SnSiS2F2 (Pmn21)

SnSiS2F2 was modelled from PbSiS2F2 (Pmn21; itself made from SbOF by substitution) by replacing Pb by Sn.

VASP relaxed the cell in rev-vdW-DF2, with PBE PAW potentials (F, Si, S, Sn_d), a 520 eV cutoff, Gaussian smearing of 0.02 eV. That geometry also served for the hybrid HSE06@PBE (GPAW) and LDA (GPAW).

Computing times, on virtual CPUs of a shared server
Method | k-points | One run
rev-vdW-DF2 (VASP) | 5×3×4 | not given
LDA (GPAW) | 5×3×4 | 3 min on 2 CPUs
HSE06@PBE (GPAW) | 3×2×2 | 2.3 min on 2 CPUs
One run is the wall time to compute the 12-atom cell from scratch, at fixed geometry with those k-points, plus any analysis of its bands, orbitals and charges, which differs between methods.

A machine-learned potential finds that this structure, once disturbed, distorts and gains at least 173 meV per atom. The HSE06@PBE k-mesh misses a band edge, which was reached by a step of 0.09 eV along the rev-vdW-DF2 bands. The formation energy's elemental references include the S8 molecule.

The crystal is orthorhombic (Pmn21). Its primitive cell in POSCAR format:
SnSiS2F2
1.0
4.6405 0 0
0 9.6003 0
0 0 5.5168
F Si S Sn
4 2 4 2
Direct
0.5 0.1554 0.8244
0.5 0.4522 0.8122
0 0.8446 0.3244
0 0.5478 0.3122
0.5 0.3053 0.6695
0 0.6947 0.1695
0 0.2716 0.7274
0 0.6882 0.7896
0.5 0.7284 0.2274
0.5 0.3118 0.2896
0 0.1667 0.1768
0.5 0.8333 0.6768

Si has 2 F at 1.62 to 1.67 and 3 S at 2.10 to 2.36 Å; Sn has 4 S at 2.68 to 3.20 Å.

Property | Method and value
Band gap (eV) | rev-vdW-DF2 gives 1.15, HSE06@PBE gives 1.93, LDA gives 1.07
Formation energy (eV/atom) | rev-vdW-DF2 gives −1.468
Volume per atom (Å³) | rev-vdW-DF2 gives 20.48
Harmonic-mean electron mass (m_e) | LDA gives 0.975
Harmonic-mean hole mass (m_e) | LDA gives 1.16

In rev-vdW-DF2 the gap is indirect; the valence edge is mainly S p; the conduction edge is mainly Sn p. TASK in the program GPAW has no result, as it didn't converge within the allowed steps.